Relaxed structures: C6Cl6

In C6Cl6, every Cl atom was replaced by F, Br or At. Each began in the structure of C6Cl6, and the atoms and the lattice relaxed within its symmetry.

C6Cl6 (P21/c), relaxed in r2SCAN+D3(BJ) (our DFT code):
{"group": "P2_1/c", "cell": {"a": 7.973, "b": 3.767, "c": 16.325, "beta": 116.53}, "sites": [["C", "4e", 0.0602, 0.6436, 0.4385], ["C", "4e", 0.1265, 0.0368, 0.0926], ["C", "4e", 0.1865, 0.6082, 0.5312], ["Cl", "4e", 0.1329, 0.686, 0.8626], ["Cl", "4e", 0.2823, 0.0887, 0.205], ["Cl", "4e", 0.4134, 0.7449, 0.5691]]}

C6Cl6 (P21/c), relaxed in r2SCAN+rVV10 (our DFT code):
{"group": "P2_1/c", "cell": {"a": 7.92, "b": 3.716, "c": 16.258, "beta": 116.48}, "sites": [["C", "4e", 0.061, 0.645, 0.4384], ["C", "4e", 0.1268, 0.0367, 0.0929], ["C", "4e", 0.1876, 0.6096, 0.5313], ["Cl", "4e", 0.1344, 0.6834, 0.8621], ["Cl", "4e", 0.2833, 0.0897, 0.2057], ["Cl", "4e", 0.416, 0.7486, 0.5696]]}

C6Cl6 (P21/c), relaxed in SCAN+rVV10 (VASP):
{"group": "P2_1/c", "cell": {"a": 7.92, "b": 3.707, "c": 16.164, "beta": 116.5}, "sites": [["C", "4e", 0.0618, 0.6473, 0.4386], ["C", "4e", 0.1262, 0.04, 0.0934], ["C", "4e", 0.1878, 0.6085, 0.5321], ["Cl", "4e", 0.1361, 0.6788, 0.8628], ["Cl", "4e", 0.2816, 0.0979, 0.2064], ["Cl", "4e", 0.4158, 0.745, 0.5709]]}

C6Cl6 (P21/c), relaxed in HSE06+D3(BJ) (our DFT code):
{"group": "P2_1/c", "cell": {"a": 8.013, "b": 3.808, "c": 16.381, "beta": 116.6}, "sites": [["C", "4e", 0.0591, 0.6399, 0.4385], ["C", "4e", 0.1261, 0.035, 0.092], ["C", "4e", 0.1851, 0.606, 0.5306], ["Cl", "4e", 0.1305, 0.6934, 0.8629], ["Cl", "4e", 0.2813, 0.0834, 0.2038], ["Cl", "4e", 0.4103, 0.7385, 0.5678]]}

C6Cl6 (P21/c), relaxed in LDA (CP2K):
{"group": "P2_1/c", "cell": {"a": 7.763, "b": 3.604, "c": 15.849, "beta": 116.27}, "sites": [["C", "4e", 0.0612, 0.651, 0.4368], ["C", "4e", 0.1296, 0.0419, 0.0944], ["C", "4e", 0.1907, 0.6114, 0.5313], ["Cl", "4e", 0.1343, 0.6716, 0.8584], ["Cl", "4e", 0.29, 0.1038, 0.2087], ["Cl", "4e", 0.4219, 0.7472, 0.0692]]}

C6F6 (P21/c), relaxed in r2SCAN+D3(BJ) (our DFT code) (doubtful: two programs disagree under rVV10):
{"group": "P2_1/c", "cell": {"a": 6.384, "b": 3.614, "c": 13.746, "beta": 115.1}, "sites": [["C", "4e", 0.0762, 0.6501, 0.4276], ["C", "4e", 0.1525, 0.0395, 0.1073], ["C", "4e", 0.2287, 0.6116, 0.535], ["F", "4e", 0.1471, 0.7012, 0.8585], ["F", "4e", 0.2986, 0.0818, 0.2095], ["F", "4e", 0.446, 0.7267, 0.5695]]}

C6F6 (P21/c), relaxed in rVV10 (our DFT code) (doubtful: two programs disagree under rVV10):
{"group": "P2_1/c", "cell": {"a": 6.41, "b": 3.607, "c": 13.751, "beta": 115.34}, "sites": [["C", "4e", 0.0751, 0.6493, 0.4267], ["C", "4e", 0.1543, 0.037, 0.1082], ["C", "4e", 0.2294, 0.6135, 0.535], ["F", "4e", 0.1454, 0.701, 0.8559], ["F", "4e", 0.3031, 0.078, 0.2122], ["F", "4e", 0.449, 0.7314, 0.5697]]}

C6F6 (P21/c), relaxed in r2SCAN+rVV10 (our DFT code):
{"group": "P2_1/c", "cell": {"a": 6.363, "b": 3.518, "c": 13.65, "beta": 115.28}, "sites": [["C", "4e", 0.0766, 0.649, 0.4267], ["C", "4e", 0.1536, 0.0384, 0.1082], ["C", "4e", 0.2302, 0.612, 0.5351], ["F", "4e", 0.1473, 0.702, 0.8564], ["F", "4e", 0.3011, 0.0817, 0.2115], ["F", "4e", 0.4488, 0.729, 0.5698]]}

C6F6 (P21/c), relaxed in HSE06+D3(BJ) (our DFT code):
{"group": "P2_1/c", "cell": {"a": 6.5, "b": 3.815, "c": 13.942, "beta": 115.4}, "sites": [["C", "4e", 0.0731, 0.6485, 0.4293], ["C", "4e", 0.1507, 0.0389, 0.1059], ["C", "4e", 0.2238, 0.6102, 0.5352], ["F", "4e", 0.1418, 0.7072, 0.8621], ["F", "4e", 0.2941, 0.0777, 0.2064], ["F", "4e", 0.436, 0.7199, 0.5691]]}

C6F6 (P21/c), relaxed in LDA (CP2K):
{"group": "P2_1/c", "cell": {"a": 6.294, "b": 3.412, "c": 13.493, "beta": 115.31}, "sites": [["C", "4e", 0.0768, 0.6523, 0.4256], ["C", "4e", 0.1555, 0.0391, 0.1092], ["C", "4e", 0.2321, 0.6149, 0.5351], ["F", "4e", 0.148, 0.6958, 0.8544], ["F", "4e", 0.3049, 0.0826, 0.2135], ["F", "4e", 0.4531, 0.7344, 0.5698]]}

C6Br6 (P21/c), relaxed in r2SCAN+D3(BJ) (our DFT code):
{"group": "P2_1/c", "cell": {"a": 8.338, "b": 3.972, "c": 16.982, "beta": 116.27}, "sites": [["Br", "4e", 0.1327, 0.6725, 0.8612], ["Br", "4e", 0.285, 0.0987, 0.2068], ["Br", "4e", 0.415, 0.7471, 0.0696], ["C", "4e", 0.057, 0.6437, 0.4414], ["C", "4e", 0.1206, 0.0383, 0.0886], ["C", "4e", 0.1774, 0.6066, 0.53]]}

C6Br6 (P21/c), relaxed in r2SCAN+rVV10 (our DFT code):
{"group": "P2_1/c", "cell": {"a": 8.295, "b": 3.917, "c": 16.911, "beta": 116.21}, "sites": [["Br", "4e", 0.134, 0.6696, 0.8607], ["Br", "4e", 0.2853, 0.0997, 0.2076], ["Br", "4e", 0.4168, 0.7429, 0.07], ["C", "4e", 0.0577, 0.6449, 0.4413], ["C", "4e", 0.1206, 0.0381, 0.0889], ["C", "4e", 0.1782, 0.6079, 0.5302]]}

C6Br6 (P21/c), relaxed in HSE06+D3(BJ) (our DFT code):
{"group": "P2_1/c", "cell": {"a": 8.331, "b": 3.955, "c": 16.933, "beta": 116.31}, "sites": [["Br", "4e", 0.1313, 0.6764, 0.8607], ["Br", "4e", 0.2853, 0.0976, 0.2066], ["Br", "4e", 0.4141, 0.7485, 0.5687], ["C", "4e", 0.0566, 0.6415, 0.441], ["C", "4e", 0.1209, 0.0379, 0.0886], ["C", "4e", 0.1774, 0.6049, 0.5297]]}

C6Br6 (P21/c), relaxed in LDA (CP2K):
{"group": "P2_1/c", "cell": {"a": 8.186, "b": 3.822, "c": 16.572, "beta": 116.05}, "sites": [["Br", "4e", 0.133, 0.6571, 0.8573], ["Br", "4e", 0.2915, 0.1155, 0.2101], ["Br", "4e", 0.4217, 0.7411, 0.0695], ["C", "4e", 0.0574, 0.65, 0.4401], ["C", "4e", 0.1225, 0.0433, 0.0898], ["C", "4e", 0.1798, 0.6082, 0.5301]]}

C6At6 (P21/c), relaxed in r2SCAN+D3(BJ) (our DFT code):
{"group": "P2_1/c", "cell": {"a": 8.912, "b": 4.412, "c": 18.148, "beta": 115.53}, "sites": [["At", "4e", 0.1454, 0.651, 0.8598], ["At", "4e", 0.286, 0.1229, 0.2132], ["At", "4e", 0.4267, 0.7315, 0.0754], ["C", "4e", 0.0569, 0.6421, 0.4477], ["C", "4e", 0.1076, 0.0402, 0.0824], ["C", "4e", 0.1642, 0.6022, 0.5303]]}

C6At6 (P21/c), relaxed in rVV10 (our DFT code):
{"group": "P2_1/c", "cell": {"a": 8.948, "b": 4.356, "c": 18.235, "beta": 115.39}, "sites": [["At", "4e", 0.1493, 0.6381, 0.8598], ["At", "4e", 0.286, 0.1395, 0.2143], ["At", "4e", 0.4317, 0.7319, 0.0766], ["C", "4e", 0.058, 0.6466, 0.4485], ["C", "4e", 0.1067, 0.0458, 0.0821], ["C", "4e", 0.1645, 0.6007, 0.5306]]}

C6At6 (P21/c), relaxed in r2SCAN+rVV10 (our DFT code):
{"group": "P2_1/c", "cell": {"a": 8.898, "b": 4.353, "c": 18.116, "beta": 115.55}, "sites": [["At", "4e", 0.1458, 0.6455, 0.8599], ["At", "4e", 0.2862, 0.1281, 0.2133], ["At", "4e", 0.4277, 0.7315, 0.0755], ["C", "4e", 0.0571, 0.6445, 0.4478], ["C", "4e", 0.1077, 0.0424, 0.0825], ["C", "4e", 0.1646, 0.6022, 0.5304]]}

C6At6 (P21/c), relaxed in SCAN+rVV10 (VASP):
{"group": "P2_1/c", "cell": {"a": 8.832, "b": 4.372, "c": 18.013, "beta": 115.41}, "sites": [["At", "4e", 0.1473, 0.644, 0.8595], ["At", "4e", 0.2864, 0.1265, 0.2142], ["At", "4e", 0.4293, 0.7258, 0.0765], ["C", "4e", 0.0579, 0.6456, 0.4478], ["C", "4e", 0.1075, 0.0413, 0.0828], ["C", "4e", 0.1652, 0.6043, 0.5307]]}

C6At6 (P21/c), relaxed in HSE06+D3(BJ) (our DFT code):
{"group": "P2_1/c", "cell": {"a": 8.823, "b": 4.239, "c": 17.925, "beta": 115.6}, "sites": [["At", "4e", 0.1458, 0.6459, 0.8585], ["At", "4e", 0.2881, 0.1342, 0.2139], ["At", "4e", 0.4295, 0.7314, 0.0751], ["C", "4e", 0.0575, 0.6455, 0.447], ["C", "4e", 0.1091, 0.044, 0.0832], ["C", "4e", 0.1663, 0.602, 0.5304]]}

C6At6 (P21/c), relaxed in LDA (CP2K):
{"group": "P2_1/c", "cell": {"a": 8.741, "b": 4.336, "c": 17.819, "beta": 115.04}, "sites": [["At", "4e", 0.1483, 0.6339, 0.858], ["At", "4e", 0.2899, 0.1489, 0.2146], ["At", "4e", 0.4343, 0.7287, 0.076], ["C", "4e", 0.0581, 0.6494, 0.4479], ["C", "4e", 0.1082, 0.0487, 0.0825], ["C", "4e", 0.1661, 0.6013, 0.5306]]}

C6Br6 (P21/c), held on the lattice of C6Cl6, relaxed in r2SCAN+D3(BJ) (our DFT code):
{"group": "P2_1/c", "cell": {"a": 7.976, "b": 3.765, "c": 16.337, "beta": 116.52}, "sites": [["Br", "4e", 0.1409, 0.648, 0.8582], ["Br", "4e", 0.295, 0.1371, 0.213], ["Br", "4e", 0.4349, 0.7465, 0.0741], ["C", "4e", 0.0611, 0.6565, 0.4406], ["C", "4e", 0.1252, 0.0529, 0.0914], ["C", "4e", 0.1864, 0.605, 0.5322]]}

C6Br6 (P21/c), held on the lattice of C6Cl6, relaxed in rVV10 (our DFT code):
{"group": "P2_1/c", "cell": {"a": 7.924, "b": 3.736, "c": 16.221, "beta": 116.36}, "sites": [["Br", "4e", 0.1431, 0.6382, 0.8561], ["Br", "4e", 0.2979, 0.1538, 0.2151], ["Br", "4e", 0.4411, 0.7451, 0.0748], ["C", "4e", 0.0624, 0.6602, 0.4404], ["C", "4e", 0.1259, 0.0581, 0.0918], ["C", "4e", 0.1884, 0.6036, 0.5325]]}

C6Br6 (P21/c), held on the lattice of C6Cl6, relaxed in r2SCAN+rVV10 (our DFT code):
{"group": "P2_1/c", "cell": {"a": 7.925, "b": 3.718, "c": 16.264, "beta": 116.46}, "sites": [["Br", "4e", 0.1418, 0.6437, 0.8577], ["Br", "4e", 0.2957, 0.1422, 0.2134], ["Br", "4e", 0.4368, 0.7439, 0.0743], ["C", "4e", 0.0618, 0.6582, 0.4405], ["C", "4e", 0.1255, 0.0539, 0.0915], ["C", "4e", 0.1873, 0.6055, 0.5323]]}

C6Br6 (P21/c), held on the lattice of C6Cl6, relaxed in LDA (CP2K):
{"group": "P2_1/c", "cell": {"a": 7.768, "b": 3.606, "c": 15.803, "beta": 116.17}, "sites": [["Br", "4e", 0.142, 0.6191, 0.8542], ["Br", "4e", 0.3015, 0.1868, 0.2154], ["Br", "4e", 0.4447, 0.7494, 0.0742], ["C", "4e", 0.0624, 0.6698, 0.4398], ["C", "4e", 0.1279, 0.0717, 0.0921], ["C", "4e", 0.1906, 0.6001, 0.5324]]}
